Relaxed structures: YPt2Ge2

Hydrostatic pressure was applied to YPt2Ge2. The atoms and the lattice relaxed at each pressure.

YPt2Ge2 (P4/nmm), relaxed in rev-vdW-DF2 (CP2K) (doubtful: it relaxed to a cell whose proportions differ from the given one's by over 8%):
{"group": "P4/nmm", "origin": 2, "cell": {"a": 4.15, "c": 10.869}, "sites": [["Ge", "2b", 0.25, 0.75, 0.5], ["Ge", "2c", 0.25, 0.25, 0.8621], ["Pt", "2a", 0.25, 0.75, 0], ["Pt", "2c", 0.25, 0.25, 0.6394], ["Y", "2c", 0.25, 0.25, 0.2385]]}

YPt2Ge2 (P4/nmm), at 3 GPa, relaxed in PBEsol (our DFT code):
{"group": "P4/nmm", "origin": 2, "cell": {"a": 4.061, "c": 10.709}, "sites": [["Ge", "2b", 0.25, 0.75, 0.5], ["Ge", "2c", 0.25, 0.25, 0.8608], ["Pt", "2a", 0.25, 0.75, 0], ["Pt", "2c", 0.25, 0.25, 0.638], ["Y", "2c", 0.25, 0.25, 0.2406]]}

YPt2Ge2 (P4/nmm), at 3 GPa, relaxed in r2SCAN (our DFT code) (doubtful: it relaxed to a cell whose proportions differ from the given one's by over 8%):
{"group": "P4/nmm", "origin": 2, "cell": {"a": 4.243, "c": 10.039}, "sites": [["Ge", "2b", 0.25, 0.75, 0.5], ["Ge", "2c", 0.25, 0.25, 0.8668], ["Pt", "2a", 0.25, 0.75, 0], ["Pt", "2c", 0.25, 0.25, 0.6276], ["Y", "2c", 0.25, 0.25, 0.251]]}

YPt2Ge2 (P4/nmm), at 3 GPa, relaxed in HSE06 (our DFT code) (doubtful: the cell's symmetry or starting geometry may have kept it from a lower structure):
{"group": "P4/nmm", "origin": 2, "cell": {"a": 4.055, "c": 10.826}, "sites": [["Ge", "2b", 0.25, 0.75, 0.5], ["Ge", "2c", 0.25, 0.25, 0.8597], ["Pt", "2a", 0.25, 0.75, 0], ["Pt", "2c", 0.25, 0.25, 0.6382], ["Y", "2c", 0.25, 0.25, 0.2409]]}

YPt2Ge2 (P4/nmm), at 3 GPa, relaxed in rev-vdW-DF2 (CP2K):
{"group": "P4/nmm", "origin": 2, "cell": {"a": 4.102, "c": 10.873}, "sites": [["Ge", "2b", 0.25, 0.75, 0.5], ["Ge", "2c", 0.25, 0.25, 0.861], ["Pt", "2a", 0.25, 0.75, 0], ["Pt", "2c", 0.25, 0.25, 0.64], ["Y", "2c", 0.25, 0.25, 0.2388]]}

YPt2Ge2 (P4/nmm), at 6 GPa, relaxed in PBEsol (our DFT code):
{"group": "P4/nmm", "origin": 2, "cell": {"a": 4.021, "c": 10.721}, "sites": [["Ge", "2b", 0.25, 0.75, 0.5], ["Ge", "2c", 0.25, 0.25, 0.8599], ["Pt", "2a", 0.25, 0.75, 0], ["Pt", "2c", 0.25, 0.25, 0.6386], ["Y", "2c", 0.25, 0.25, 0.2403]]}

YPt2Ge2 (P4/nmm), at 6 GPa, relaxed in r2SCAN (our DFT code) (doubtful: the cell's symmetry or starting geometry may have kept it from a lower structure):
{"group": "P4/nmm", "origin": 2, "cell": {"a": 4.077, "c": 10.612}, "sites": [["Ge", "2b", 0.25, 0.75, 0.5], ["Ge", "2c", 0.25, 0.25, 0.8613], ["Pt", "2a", 0.25, 0.75, 0], ["Pt", "2c", 0.25, 0.25, 0.6368], ["Y", "2c", 0.25, 0.25, 0.2428]]}

YPt2Ge2 (P4/nmm), at 6 GPa, relaxed in HSE06 (our DFT code):
{"group": "P4/nmm", "origin": 2, "cell": {"a": 4.025, "c": 10.79}, "sites": [["Ge", "2b", 0.25, 0.75, 0.5], ["Ge", "2c", 0.25, 0.25, 0.8594], ["Pt", "2a", 0.25, 0.75, 0], ["Pt", "2c", 0.25, 0.25, 0.6384], ["Y", "2c", 0.25, 0.25, 0.241]]}

YPt2Ge2 (P4/nmm), at 6 GPa, relaxed in rev-vdW-DF2 (CP2K):
{"group": "P4/nmm", "origin": 2, "cell": {"a": 4.059, "c": 10.879}, "sites": [["Ge", "2b", 0.25, 0.75, 0.5], ["Ge", "2c", 0.25, 0.25, 0.8602], ["Pt", "2a", 0.25, 0.75, 0], ["Pt", "2c", 0.25, 0.25, 0.6406], ["Y", "2c", 0.25, 0.25, 0.2389]]}

YPt2Ge2 (P4/nmm), at 9 GPa, relaxed in PBEsol (our DFT code):
{"group": "P4/nmm", "origin": 2, "cell": {"a": 3.985, "c": 10.729}, "sites": [["Ge", "2b", 0.25, 0.75, 0.5], ["Ge", "2c", 0.25, 0.25, 0.8592], ["Pt", "2a", 0.25, 0.75, 0], ["Pt", "2c", 0.25, 0.25, 0.6392], ["Y", "2c", 0.25, 0.25, 0.2399]]}

YPt2Ge2 (P4/nmm), at 9 GPa, relaxed in r2SCAN (our DFT code):
{"group": "P4/nmm", "origin": 2, "cell": {"a": 4.04, "c": 10.621}, "sites": [["Ge", "2b", 0.25, 0.75, 0.5], ["Ge", "2c", 0.25, 0.25, 0.8603], ["Pt", "2a", 0.25, 0.75, 0], ["Pt", "2c", 0.25, 0.25, 0.6373], ["Y", "2c", 0.25, 0.25, 0.2424]]}

YPt2Ge2 (P4/nmm), at 9 GPa, relaxed in HSE06 (our DFT code):
{"group": "P4/nmm", "origin": 2, "cell": {"a": 3.996, "c": 10.769}, "sites": [["Ge", "2b", 0.25, 0.75, 0.5], ["Ge", "2c", 0.25, 0.25, 0.8591], ["Pt", "2a", 0.25, 0.75, 0], ["Pt", "2c", 0.25, 0.25, 0.6388], ["Y", "2c", 0.25, 0.25, 0.2409]]}

YPt2Ge2 (P4/nmm), at 9 GPa, relaxed in rev-vdW-DF2 (CP2K):
{"group": "P4/nmm", "origin": 2, "cell": {"a": 4.02, "c": 10.889}, "sites": [["Ge", "2b", 0.25, 0.75, 0.5], ["Ge", "2c", 0.25, 0.25, 0.8595], ["Pt", "2a", 0.25, 0.75, 0], ["Pt", "2c", 0.25, 0.25, 0.6413], ["Y", "2c", 0.25, 0.25, 0.2389]]}

YPt2Ge2 (P4/nmm), at 12 GPa, relaxed in PBEsol (our DFT code):
{"group": "P4/nmm", "origin": 2, "cell": {"a": 3.95, "c": 10.746}, "sites": [["Ge", "2b", 0.25, 0.75, 0.5], ["Ge", "2c", 0.25, 0.25, 0.8587], ["Pt", "2a", 0.25, 0.75, 0], ["Pt", "2c", 0.25, 0.25, 0.6401], ["Y", "2c", 0.25, 0.25, 0.2393]]}

YPt2Ge2 (P4/nmm), at 12 GPa, relaxed in r2SCAN (our DFT code):
{"group": "P4/nmm", "origin": 2, "cell": {"a": 4.008, "c": 10.621}, "sites": [["Ge", "2b", 0.25, 0.75, 0.5], ["Ge", "2c", 0.25, 0.25, 0.8596], ["Pt", "2a", 0.25, 0.75, 0], ["Pt", "2c", 0.25, 0.25, 0.6376], ["Y", "2c", 0.25, 0.25, 0.2421]]}

YPt2Ge2 (P4/nmm), at 12 GPa, relaxed in HSE06 (our DFT code):
{"group": "P4/nmm", "origin": 2, "cell": {"a": 3.939, "c": 10.888}, "sites": [["Ge", "2b", 0.25, 0.75, 0.5], ["Ge", "2c", 0.25, 0.25, 0.8584], ["Pt", "2a", 0.25, 0.75, 0], ["Pt", "2c", 0.25, 0.25, 0.6414], ["Y", "2c", 0.25, 0.25, 0.2391]]}

YPt2Ge2 (P4/nmm), at 12 GPa, relaxed in rev-vdW-DF2 (CP2K):
{"group": "P4/nmm", "origin": 2, "cell": {"a": 3.986, "c": 10.887}, "sites": [["Ge", "2b", 0.25, 0.75, 0.5], ["Ge", "2c", 0.25, 0.25, 0.859], ["Pt", "2a", 0.25, 0.75, 0], ["Pt", "2c", 0.25, 0.25, 0.6418], ["Y", "2c", 0.25, 0.25, 0.2388]]}
